Relaxed structures: Co2Pd3Ni3

One point defect at a time was put into Co2Pd3Ni3: Ni-on-Pd antisite (next to 4 Co, 5 Ni and 3 Pd); Pd vacancy (next to 2 Co, 6 Ni and 4 Pd). The perfect cell has 24 atoms. Its lattice was held, and the atoms relaxed.

Co2Pd3Ni3 (Cm), spin-polarized, relaxed in r2SCAN:
{"group": "Cm", "cell": {"a": 10.963, "b": 2.642, "c": 8.721, "beta": 128.21}, "sites": [["Co", "2a", 0.1366, 0.5, 0.8793], ["Co", "2a", 0.3621, 0, 0.1146], ["Ni", "2a", 0.2465, 0, 0.7507], ["Ni", "2a", 0.2516, 0.5, 0.2375], ["Ni", "2a", 0.3807, 0.5, 0.6419], ["Pd", "2a", 0.1327, 0, 0.3778], ["Pd", "2a", 0.4915, 0, 0.5033], ["Pd", "2a", 0.4983, 0.5, 0.995]]}

A neutral Ni-on-Pd antisite (next to 4 Co, 5 Ni and 3 Pd) in Co2Pd3Ni3 (Cm), 24-atom cell, spin-polarized, relaxed in r2SCAN:
24
Lattice="5.481 -3.9634 -0.0823 5.481 3.9634 -0.0823 0.1905 -3.9634 6.851" pbc="T T T"
Ni 5.497 -3.963 -0.05
Pd 5.461 -1.366 -0.052
Pd 5.461 1.366 -0.052
Co 8.863 -1.243 0.692
Co 3.382 -2.72 0.774
Co 3.333 0 0.771
Ni 6.931 -2.667 1.573
Ni 6.934 0 1.601
Ni 1.45 -1.296 1.655
Ni 4.918 -3.963 2.302
Ni 4.899 -1.29 2.377
Ni 4.899 1.29 2.377
Pd 8.438 -1.323 3.282
Pd 2.957 -2.64 3.364
Pd 2.931 0 3.366
Pd 6.195 -5.285 4.157
Pd 6.195 -2.641 4.157
Pd 6.224 0 4.241
Ni 9.658 -2.691 5.119
Ni 4.163 -3.963 5.177
Ni 4.177 -1.273 5.201
Co 7.735 -3.963 5.937
Co 7.793 -1.33 5.975
Co 2.312 -2.634 6.058

A neutral Ni-on-Pd antisite (next to 4 Co, 5 Ni and 3 Pd) in Co2Pd3Ni3 (Cm), 24-atom cell, spin-polarized, relaxed in PBEsol:
24
Lattice="5.4888 -3.9216 -0.0565 5.4888 3.9216 -0.0565 0.2216 -3.9216 6.7556" pbc="T T T"
Ni 5.487 -3.922 -0.03
Pd 5.487 -1.348 -0.027
Pd 5.487 1.348 -0.027
Co 8.887 -1.275 0.719
Co 3.399 -2.647 0.776
Co 3.388 0 0.785
Ni 6.955 -2.648 1.564
Ni 1.467 -1.273 1.62
Ni 6.959 0 1.596
Ni 4.92 -3.922 2.305
Ni 4.913 -1.295 2.381
Ni 4.913 1.295 2.381
Pd 2.956 -2.614 3.332
Pd 8.445 -1.308 3.275
Pd 2.947 0 3.335
Pd 6.23 -5.228 4.125
Pd 6.23 -2.615 4.125
Pd 6.243 0 4.2
Ni 4.2 -3.922 5.129
Ni 9.691 -2.643 5.09
Ni 4.202 -1.278 5.146
Co 7.799 -3.922 5.91
Co 7.799 -1.282 5.92
Co 2.31 -2.639 5.977

A neutral Pd vacancy (next to 2 Co, 6 Ni and 4 Pd) in Co2Pd3Ni3 (Cm), 24-atom cell, spin-polarized, relaxed in r2SCAN:
23
Lattice="5.481 -3.9634 -0.0823 5.481 3.9634 -0.0823 0.1905 -3.9634 6.851" pbc="T T T"
Pd 5.446 -1.321 -0.048
Pd 0.039 0 0.028
Pd 5.446 1.321 -0.048
Co 8.838 -1.282 0.721
Co 3.357 -2.681 0.803
Co 3.302 0 0.822
Ni 6.955 -2.683 1.641
Ni 6.933 0 1.61
Ni 1.474 -1.281 1.723
Ni 4.869 -3.963 2.383
Ni 4.852 -1.241 2.405
Ni 4.852 1.241 2.405
Pd 8.436 -1.405 3.275
Pd 2.955 -2.558 3.357
Pd 6.231 -5.269 4.154
Pd 6.231 -2.658 4.154
Pd 6.27 0 4.171
Ni 9.651 -2.74 5.017
Ni 4.139 -3.963 5.149
Ni 4.17 -1.224 5.099
Co 7.761 -3.963 5.916
Co 7.832 -1.402 5.949
Co 2.351 -2.562 6.031

A neutral Pd vacancy (next to 2 Co, 6 Ni and 4 Pd) in Co2Pd3Ni3 (Cm), 24-atom cell, spin-polarized, relaxed in PBEsol:
23
Lattice="5.4888 -3.9216 -0.0565 5.4888 3.9216 -0.0565 0.2216 -3.9216 6.7556" pbc="T T T"
Pd 5.484 -3.922 -0.028
Pd 5.476 -1.311 -0.022
Pd 5.476 1.311 -0.022
Co 8.86 -1.326 0.741
Co 3.371 -2.596 0.797
Co 3.354 0 0.819
Ni 6.975 -2.654 1.62
Ni 6.972 0 1.593
Ni 1.486 -1.267 1.677
Ni 4.887 -3.922 2.394
Ni 4.865 -1.243 2.413
Ni 4.865 1.243 2.413
Pd 2.955 -2.54 3.324
Pd 8.444 -1.381 3.267
Pd 6.278 -5.211 4.123
Pd 6.278 -2.632 4.123
Pd 6.283 0 4.137
Ni 9.674 -2.678 4.999
Ni 4.192 -3.922 5.101
Ni 4.185 -1.244 5.055
Co 7.828 -3.922 5.907
Co 2.344 -2.591 5.949
Co 7.833 -1.33 5.893
